Relaxed structures: BaMgCu

Biaxial strain was applied to BaMgCu in the (001) plane. Positive strain is tensile. Indices refer to the conventional cell of the ordered crystal (P4/nmm). The atoms and the rest of the lattice relaxed, so that the only stress is the imposed one.

BaMgCu (P4/nmm), -2% biaxial strain in the (001) plane, relaxed in r2SCAN (VASP):
{"group": "P4/nmm", "origin": 2, "cell": {"a": 4.267, "c": 9.858}, "sites": [["Ba", "2c", 0.25, 0.25, 0.6822], ["Cu", "2c", 0.25, 0.25, 0.17], ["Mg", "2a", 0.25, 0.75, 0]]}

BaMgCu (P4/nmm), -2% biaxial strain in the (001) plane, relaxed in PBEsol (VASP):
{"group": "P4/nmm", "origin": 2, "cell": {"a": 4.256, "c": 9.297}, "sites": [["Ba", "2c", 0.25, 0.25, 0.6724], ["Cu", "2c", 0.25, 0.25, 0.1828], ["Mg", "2a", 0.25, 0.75, 0]]}

BaMgCu (P4/nmm), -1% biaxial strain in the (001) plane, relaxed in r2SCAN (VASP):
{"group": "P4/nmm", "origin": 2, "cell": {"a": 4.311, "c": 9.735}, "sites": [["Ba", "2c", 0.25, 0.25, 0.6817], ["Cu", "2c", 0.25, 0.25, 0.1708], ["Mg", "2a", 0.25, 0.75, 0]]}

BaMgCu (P4/nmm), -1% biaxial strain in the (001) plane, relaxed in PBEsol (VASP):
{"group": "P4/nmm", "origin": 2, "cell": {"a": 4.3, "c": 9.147}, "sites": [["Ba", "2c", 0.25, 0.25, 0.6712], ["Cu", "2c", 0.25, 0.25, 0.1842], ["Mg", "2a", 0.25, 0.75, 0]]}

BaMgCu (P4/nmm), +1% biaxial strain in the (001) plane, relaxed in r2SCAN (VASP):
{"group": "P4/nmm", "origin": 2, "cell": {"a": 4.398, "c": 9.418}, "sites": [["Ba", "2c", 0.25, 0.25, 0.6797], ["Cu", "2c", 0.25, 0.25, 0.1732], ["Mg", "2a", 0.25, 0.75, 0]]}

BaMgCu (P4/nmm), +1% biaxial strain in the (001) plane, relaxed in PBEsol (VASP):
{"group": "P4/nmm", "origin": 2, "cell": {"a": 4.387, "c": 8.823}, "sites": [["Ba", "2c", 0.25, 0.25, 0.6698], ["Cu", "2c", 0.25, 0.25, 0.1863], ["Mg", "2a", 0.25, 0.75, 0]]}

BaMgCu (P4/nmm), +2% biaxial strain in the (001) plane, relaxed in r2SCAN (VASP) (doubtful):
{"group": "P4/nmm", "origin": 2, "cell": {"a": 4.441, "c": 9.231}, "sites": [["Ba", "2c", 0.25, 0.25, 0.6783], ["Cu", "2c", 0.25, 0.25, 0.1748], ["Mg", "2a", 0.25, 0.75, 0]]}

BaMgCu (P4/nmm), +2% biaxial strain in the (001) plane, relaxed in PBEsol (VASP):
{"group": "P4/nmm", "origin": 2, "cell": {"a": 4.43, "c": 8.636}, "sites": [["Ba", "2c", 0.25, 0.25, 0.6681], ["Cu", "2c", 0.25, 0.25, 0.1883], ["Mg", "2a", 0.25, 0.75, 0]]}

BaMgCu (P4/nmm), +2% biaxial strain in the (001) plane, other dimensions held, relaxed in r2SCAN (VASP):
{"group": "P4/nmm", "origin": 2, "cell": {"a": 4.441, "c": 9.594}, "sites": [["Ba", "2c", 0.25, 0.25, 0.6853], ["Cu", "2c", 0.25, 0.25, 0.1672], ["Mg", "2a", 0.25, 0.75, 0]]}

BaMgCu (P4/nmm), +2% biaxial strain in the (001) plane, other dimensions held, relaxed in PBEsol (VASP):
{"group": "P4/nmm", "origin": 2, "cell": {"a": 4.43, "c": 8.998}, "sites": [["Ba", "2c", 0.25, 0.25, 0.6752], ["Cu", "2c", 0.25, 0.25, 0.1805], ["Mg", "2a", 0.25, 0.75, 0]]}
